Relaxed structures: ZrNiAs

Biaxial strain was applied to ZrNiAs in the (001) plane. Positive strain is tensile. Indices refer to the conventional cell of the ordered crystal (Cmcm). The atoms and the rest of the lattice relaxed, so that the only stress is the imposed one.

ZrNiAs (Cmcm), -1.6% biaxial strain in the (001) plane, relaxed in r2SCAN+D3(BJ) (VASP):
{"group": "Cmcm", "cell": {"a": 3.556, "b": 13.793, "c": 4.024}, "sites": [["As", "4c", 0, 0.2923, 0.75], ["Ni", "4c", 0, 0.4521, 0.75], ["Zr", "4c", 0, 0.098, 0.75]]}

ZrNiAs (Cmcm), -1.6% biaxial strain in the (001) plane, relaxed in rev-vdW-DF2 (VASP):
{"group": "Cmcm", "cell": {"a": 3.536, "b": 14.013, "c": 4.041}, "sites": [["As", "4c", 0, 0.2933, 0.75], ["Ni", "4c", 0, 0.4537, 0.75], ["Zr", "4c", 0, 0.0986, 0.75]]}

ZrNiAs (Cmcm), -0.8% biaxial strain in the (001) plane, relaxed in r2SCAN+D3(BJ) (VASP):
{"group": "Cmcm", "cell": {"a": 3.585, "b": 13.905, "c": 3.977}, "sites": [["As", "4c", 0, 0.2927, 0.75], ["Ni", "4c", 0, 0.4518, 0.75], ["Zr", "4c", 0, 0.0982, 0.75]]}

ZrNiAs (Cmcm), -0.8% biaxial strain in the (001) plane, relaxed in rev-vdW-DF2 (VASP):
{"group": "Cmcm", "cell": {"a": 3.564, "b": 14.127, "c": 3.994}, "sites": [["As", "4c", 0, 0.2939, 0.75], ["Ni", "4c", 0, 0.4536, 0.75], ["Zr", "4c", 0, 0.099, 0.75]]}

ZrNiAs (Cmcm), +0.8% biaxial strain in the (001) plane, relaxed in r2SCAN+D3(BJ) (VASP):
{"group": "Cmcm", "cell": {"a": 3.643, "b": 14.129, "c": 3.891}, "sites": [["As", "4c", 0, 0.2938, 0.75], ["Ni", "4c", 0, 0.4515, 0.75], ["Zr", "4c", 0, 0.0989, 0.75]]}

ZrNiAs (Cmcm), +0.8% biaxial strain in the (001) plane, relaxed in rev-vdW-DF2 (VASP):
{"group": "Cmcm", "cell": {"a": 3.622, "b": 14.355, "c": 3.908}, "sites": [["As", "4c", 0, 0.2951, 0.75], ["Ni", "4c", 0, 0.4534, 0.75], ["Zr", "4c", 0, 0.0996, 0.75]]}

ZrNiAs (Cmcm), +1.6% biaxial strain in the (001) plane, relaxed in r2SCAN+D3(BJ) (VASP):
{"group": "Cmcm", "cell": {"a": 3.672, "b": 14.241, "c": 3.851}, "sites": [["As", "4c", 0, 0.2946, 0.75], ["Ni", "4c", 0, 0.4516, 0.75], ["Zr", "4c", 0, 0.0994, 0.75]]}

ZrNiAs (Cmcm), +1.6% biaxial strain in the (001) plane, relaxed in rev-vdW-DF2 (VASP):
{"group": "Cmcm", "cell": {"a": 3.651, "b": 14.469, "c": 3.864}, "sites": [["As", "4c", 0, 0.2965, 0.75], ["Ni", "4c", 0, 0.4539, 0.75], ["Zr", "4c", 0, 0.1006, 0.75]]}

ZrNiAs (Cmcm), +1.6% biaxial strain in the (001) plane, other dimensions held, relaxed in r2SCAN+D3(BJ) (VASP):
{"group": "Cmcm", "cell": {"a": 3.672, "b": 14.241, "c": 3.933}, "sites": [["As", "4c", 0, 0.2946, 0.75], ["Ni", "4c", 0, 0.4519, 0.75], ["Zr", "4c", 0, 0.0989, 0.75]]}

ZrNiAs (Cmcm), +1.6% biaxial strain in the (001) plane, other dimensions held, relaxed in rev-vdW-DF2 (VASP):
{"group": "Cmcm", "cell": {"a": 3.651, "b": 14.469, "c": 3.95}, "sites": [["As", "4c", 0, 0.2962, 0.75], ["Ni", "4c", 0, 0.454, 0.75], ["Zr", "4c", 0, 0.0997, 0.75]]}
